Relaxed structures: Ba2CuZnO4

In Ba2CuZnO4, every Ba atom was replaced by Ca, Sr or Pb. Each began in the structure of Ba2CuZnO4, and the atoms and the lattice relaxed within its symmetry.

Ca2CuZnO4 (P4/mmm), unstable to distortion according to a learned potential, relaxed in PBEsol:
{"group": "P4/mmm", "cell": {"a": 3.68, "c": 8.517}, "sites": [["Ca", "2g", 0, 0, 0.1841], ["Cu", "1c", 0.5, 0.5, 0], ["O", "2f", 0, 0.5, 0], ["O", "2h", 0.5, 0.5, 0.2936], ["Zn", "1d", 0.5, 0.5, 0.5]]}

Ca2CuZnO4 (P4/mmm), unstable to distortion according to a learned potential, relaxed in HSE06:
{"group": "P4/mmm", "cell": {"a": 3.706, "c": 8.672}, "sites": [["Ca", "2g", 0, 0, 0.1806], ["Cu", "1c", 0.5, 0.5, 0], ["O", "2f", 0, 0.5, 0], ["O", "2h", 0.5, 0.5, 0.2977], ["Zn", "1d", 0.5, 0.5, 0.5]]}

Sr2CuZnO4 (P4/mmm), relaxed in PBEsol:
{"group": "P4/mmm", "cell": {"a": 3.757, "c": 8.819}, "sites": [["Cu", "1c", 0.5, 0.5, 0], ["O", "2f", 0, 0.5, 0], ["O", "2h", 0.5, 0.5, 0.3012], ["Sr", "2g", 0, 0, 0.1942], ["Zn", "1d", 0.5, 0.5, 0.5]]}

Sr2CuZnO4 (P4/mmm), relaxed in HSE06:
{"group": "P4/mmm", "cell": {"a": 3.786, "c": 8.973}, "sites": [["Cu", "1c", 0.5, 0.5, 0], ["O", "2f", 0, 0.5, 0], ["O", "2h", 0.5, 0.5, 0.3047], ["Sr", "2g", 0, 0, 0.1906], ["Zn", "1d", 0.5, 0.5, 0.5]]}

Pb2CuZnO4 (P4/mmm), unstable to distortion according to a learned potential, relaxed in r2SCAN:
{"group": "P4/mmm", "cell": {"a": 3.827, "c": 8.609}, "sites": [["Cu", "1c", 0.5, 0.5, 0], ["O", "2f", 0, 0.5, 0], ["O", "2h", 0.5, 0.5, 0.2966], ["Pb", "2g", 0, 0, 0.202], ["Zn", "1d", 0.5, 0.5, 0.5]]}

Pb2CuZnO4 (P4/mmm), unstable to distortion according to a learned potential, relaxed in PBEsol:
{"group": "P4/mmm", "cell": {"a": 3.806, "c": 8.594}, "sites": [["Cu", "1c", 0.5, 0.5, 0], ["O", "2f", 0, 0.5, 0], ["O", "2h", 0.5, 0.5, 0.2961], ["Pb", "2g", 0, 0, 0.2025], ["Zn", "1d", 0.5, 0.5, 0.5]]}

Pb2CuZnO4 (P4/mmm), unstable to distortion according to a learned potential, relaxed in HSE06:
{"group": "P4/mmm", "cell": {"a": 3.829, "c": 8.717}, "sites": [["Cu", "1c", 0.5, 0.5, 0], ["O", "2f", 0, 0.5, 0], ["O", "2h", 0.5, 0.5, 0.2989], ["Pb", "2g", 0, 0, 0.1988], ["Zn", "1d", 0.5, 0.5, 0.5]]}

Sr2CuZnO4 (P4/mmm), held on the lattice of Ba2CuZnO4, relaxed in r2SCAN:
{"group": "P4/mmm", "cell": {"a": 3.877, "c": 9.302}, "sites": [["Cu", "1c", 0.5, 0.5, 0], ["O", "2f", 0, 0.5, 0], ["O", "2h", 0.5, 0.5, 0.3095], ["Sr", "2g", 0, 0, 0.1885], ["Zn", "1d", 0.5, 0.5, 0.5]]}

Sr2CuZnO4 (P4/mmm), held on the lattice of Ba2CuZnO4, relaxed in PBEsol:
{"group": "P4/mmm", "cell": {"a": 3.848, "c": 9.201}, "sites": [["Cu", "1c", 0.5, 0.5, 0], ["O", "2f", 0, 0.5, 0], ["O", "2h", 0.5, 0.5, 0.3075], ["Sr", "2g", 0, 0, 0.1892], ["Zn", "1d", 0.5, 0.5, 0.5]]}

Sr2CuZnO4 (P4/mmm), held on the lattice of Ba2CuZnO4, relaxed in HSE06:
{"group": "P4/mmm", "cell": {"a": 3.885, "c": 9.35}, "sites": [["Cu", "1c", 0.5, 0.5, 0], ["O", "2f", 0, 0.5, 0], ["O", "2h", 0.5, 0.5, 0.3103], ["Sr", "2g", 0, 0, 0.1861], ["Zn", "1d", 0.5, 0.5, 0.5]]}
